Orthorhombic RbKNb2O6 from first principles

The starting structure is that of KNbO3 (P4mm), with 1/2 of the K replaced by Rb in one ordered arrangement.

How was it computed?
PBEsol: plane-wave DFT (Quantum ESPRESSO), gave the structure
MACE-MPA-0: machine-learned potential, relaxed for itself

Computing times, on virtual CPUs of a shared server
Method | k-points | One run
PBEsol (Quantum ESPRESSO) | 6×4×4 | 1.8 min on 2 CPUs
r2SCAN (VASP) | 6×4×4 | not given
PBE0@PBE (GPAW) | 4×3×3 | not given
MACE-MPA-0 | n/a | under 1 s on 1 CPU
One run is the wall time to compute the 10-atom cell from scratch, at fixed geometry with those k-points, plus any analysis of its bands, orbitals and charges, which differs between methods.

Where are the atoms?
data_RbKNb2O6
_symmetry_space_group_name_H-M 'Amm2'
_symmetry_Int_Tables_number 38
_cell_length_a 3.983
_cell_length_b 7.966
_cell_length_c 8.249
_cell_angle_alpha 90
_cell_angle_beta 90
_cell_angle_gamma 90
loop_
_atom_site_label
_atom_site_fract_x
_atom_site_fract_y
_atom_site_fract_z
O1 0.5 0.2507 0.2624
O2 0 0 0.7629
O3 0 0.2465 0.0168
O4 0 0 0.2617
K1 0.5 0 0.9986
Rb1 0.5 0 0.5019
Nb1 0 0.2497 0.2409

Nb has 6 O at 1.85 to 2.28 Å.

What does the calculation predict?
Property | PBEsol | MACE-MPA-0
Formation energy (eV/atom) | −2.586 | −2.561

What is known of its stability?
At 0 K, PBEsol finds it unstable, with imaginary vibration at the zone centre (down to 117i cm⁻¹).